Relaxed structures: LaYNi2Ge4

Films of LaYNi2Ge4 with (110) faces were cut to different thicknesses. Each has the bulk's composition, and bare surfaces. Indices refer to the conventional cell of the ordered crystal (Amm2). The in-plane lattice was held at the bulk's, and all atoms relaxed.

The (110) surface of LaYNi2Ge4 (Amm2), 4.4 Å film, relaxed in r2SCAN:
24
Lattice="16.7377 0 0 0 5.9402 0 0 0 15.9433" pbc="T T F"
La 8.305 1.548 6.398
Ge 2.527 1.571 6.427
Ge 9.504 4.569 6.52
Ge 14.247 4.632 6.634
Ge 14.236 1.308 6.671
Ni 4.784 1.421 6.698
Ni 7.241 4.406 6.731
Y 3.7 4.491 6.706
Ge 1.333 0.005 7.972
Ge 6.078 0.005 7.972
Y 11.765 0.005 7.972
Ni 15.778 0.005 7.972
Ge 5.937 2.975 7.972
Ge 10.766 2.975 7.972
Ni 13.078 2.975 7.972
La 16.662 2.975 7.972
Y 3.7 1.458 9.237
Ni 7.241 1.544 9.212
Ni 4.784 4.528 9.245
Ge 14.247 1.317 9.309
Ge 14.236 4.642 9.272
Ge 9.504 1.38 9.423
Ge 2.527 4.378 9.517
La 8.305 4.401 9.545

The (110) surface of LaYNi2Ge4 (Amm2), 4.4 Å film, relaxed in PBEsol:
24
Lattice="16.6072 0 0 0 5.8924 0 0 0 15.9433" pbc="T T F"
La 8.207 1.569 6.379
Ge 2.549 1.618 6.468
Ni 7.107 4.36 6.639
Ge 9.371 4.585 6.552
Ge 14.141 4.564 6.634
Ge 14.128 1.319 6.67
Ni 4.81 1.397 6.654
Y 3.724 4.492 6.68
Ge 1.346 0.005 7.972
Ge 6.071 0.005 7.972
Y 11.658 0.005 7.972
Ni 15.661 0.005 7.972
Ge 5.891 2.951 7.972
Ge 10.635 2.951 7.972
Ni 12.936 2.951 7.972
La 16.573 2.951 7.972
Ge 14.141 1.337 9.309
Y 3.724 1.41 9.264
Ni 7.107 1.542 9.305
Ni 4.81 4.504 9.29
Ge 14.128 4.583 9.273
Ge 9.371 1.317 9.391
Ge 2.549 4.284 9.476
La 8.207 4.333 9.564

The (110) surface of LaYNi2Ge4 (Amm2), 5.9 Å film, relaxed in r2SCAN:
32
Lattice="16.7377 0 0 0 5.9402 0 0 0 17.4149" pbc="T T F"
Ge 14.204 1.296 6.211
Ge 14.206 4.631 6.217
Ge 2.794 1.604 6.597
La 8.117 1.507 6.805
Ge 9.241 4.597 6.828
Ni 4.973 1.43 7.141
Ni 6.998 4.412 7.147
Y 3.912 4.465 7.055
La 0.057 2.942 7.327
Ni 13.052 2.963 7.513
Ni 15.743 5.938 7.568
Ge 10.755 2.877 7.741
Ge 1.308 5.872 7.678
Y 11.798 5.902 7.734
Ge 5.986 2.942 8.56
Ge 6.022 5.936 8.566
Ge 14.391 1.501 8.849
Ge 14.355 4.495 8.854
Y 3.429 1.535 9.681
Ge 9.677 1.565 9.737
Ge 2.386 4.56 9.674
Ni 7.374 1.499 9.847
Ni 4.683 4.474 9.902
La 8.426 4.495 10.088
Ni 13.342 0.067 10.274
Ni 15.366 3.025 10.268
Y 12.28 2.972 10.36
Ge 0.873 2.84 10.587
La 16.486 5.93 10.61
Ge 11.163 5.833 10.818
Ge 5.835 0.2 11.204
Ge 5.837 2.806 11.198

The (110) surface of LaYNi2Ge4 (Amm2), 5.9 Å film, relaxed in PBEsol:
32
Lattice="16.6072 0 0 0 5.8924 0 0 0 17.4149" pbc="T T F"
Ge 14.096 1.306 6.186
Ge 14.096 4.568 6.193
Ge 2.782 1.639 6.63
La 8.032 1.514 6.834
Ge 9.16 4.601 6.866
Ni 4.967 1.411 7.121
Y 3.899 4.448 7.058
Ni 6.914 4.388 7.121
La 0.06 2.927 7.354
Ni 12.939 2.935 7.514
Ni 15.616 5.881 7.549
Ge 1.3 5.848 7.7
Y 11.72 5.863 7.741
Ge 10.66 2.866 7.771
Ge 5.984 0 8.59
Ge 5.934 2.928 8.574
Ge 14.288 1.485 8.825
Ge 14.238 4.449 8.841
Ge 2.356 4.511 9.644
Y 3.416 1.514 9.674
Ge 9.604 1.529 9.715
Ni 7.312 1.496 9.866
Ni 4.635 4.442 9.901
La 8.364 4.451 10.061
Ni 13.27 0.074 10.294
Ni 15.217 2.989 10.294
Y 12.203 2.93 10.357
Ge 0.857 2.776 10.549
La 16.335 5.863 10.581
Ge 11.086 5.738 10.785
Ge 5.792 0.178 11.229
Ge 5.792 2.809 11.222

The (110) surface of LaYNi2Ge4 (Amm2), 7.4 Å film, relaxed in r2SCAN:
40
Lattice="16.7377 0 0 0 5.9402 0 0 0 18.8866" pbc="T T F"
La 8.334 1.481 6.434
Ge 9.524 4.57 6.437
Ge 2.527 1.568 6.485
Ni 7.249 4.404 6.604
Ge 14.213 1.249 6.744
Ni 4.757 1.424 6.668
Y 3.709 4.466 6.731
Ge 14.209 4.668 6.744
Ge 10.803 2.938 7.841
La 16.697 2.947 7.803
Ge 5.98 2.944 7.885
Ge 1.255 5.918 7.922
Ge 6.021 5.905 7.899
Ni 13.104 2.953 7.985
Y 11.779 5.881 8.116
Ni 15.715 5.934 8.178
Y 3.697 1.492 9.443
Ni 7.071 1.492 9.443
Ge 9.399 1.492 9.443
Ge 14.293 1.492 9.443
Ge 2.617 4.462 9.443
Ni 4.912 4.462 9.443
La 8.36 4.462 9.443
Ge 14.289 4.462 9.443
Ni 15.715 2.99 10.709
Y 11.779 3.043 10.771
Ni 13.104 0.031 10.901
Ge 5.98 0.041 11.001
Ge 10.803 0.046 11.045
Ge 1.255 3.007 10.964
Ge 6.021 3.02 10.987
La 16.697 0.037 11.083
Ge 14.213 1.735 12.142
Ge 14.209 4.257 12.143
Ni 4.757 1.56 12.219
Y 3.709 4.459 12.156
Ni 7.249 4.52 12.282
Ge 2.527 1.416 12.401
Ge 9.524 4.354 12.45
La 8.334 1.503 12.453

The (110) surface of LaYNi2Ge4 (Amm2), 7.4 Å film, relaxed in PBEsol:
40
Lattice="16.6072 0 0 0 5.8924 0 0 0 18.8866" pbc="T T F"
La 8.255 1.492 6.472
Ge 2.5 1.615 6.523
Ge 9.461 4.583 6.473
Ni 7.195 4.37 6.598
Ge 14.109 1.269 6.711
Ni 4.726 1.416 6.664
Ge 14.103 4.614 6.704
Y 3.682 4.451 6.753
Ge 10.719 2.918 7.843
La 16.557 2.937 7.838
Ge 5.931 2.931 7.906
Ge 1.232 5.888 7.921
Ge 5.984 5.862 7.917
Ni 13.001 2.938 7.997
Y 11.719 5.844 8.136
Ni 15.57 0 8.168
Y 3.67 1.48 9.443
Ni 7.029 1.48 9.443
Ge 9.339 1.48 9.443
Ge 14.176 1.48 9.443
Ge 2.574 4.426 9.443
Ni 4.86 4.426 9.443
La 8.3 4.426 9.443
Ge 14.179 4.426 9.443
Ni 15.57 2.96 10.718
Y 11.719 3.009 10.751
Ni 13.001 0.022 10.89
Ge 5.931 0.029 10.98
Ge 10.719 0.042 11.043
La 16.557 0.023 11.048
Ge 1.232 2.965 10.966
Ge 5.984 2.991 10.97
Y 3.682 4.401 12.134
Ni 4.726 1.545 12.222
Ge 14.109 1.692 12.176
Ge 14.103 4.238 12.183
Ni 7.195 4.483 12.289
Ge 2.5 1.345 12.363
La 8.255 1.468 12.414
Ge 9.461 4.27 12.413
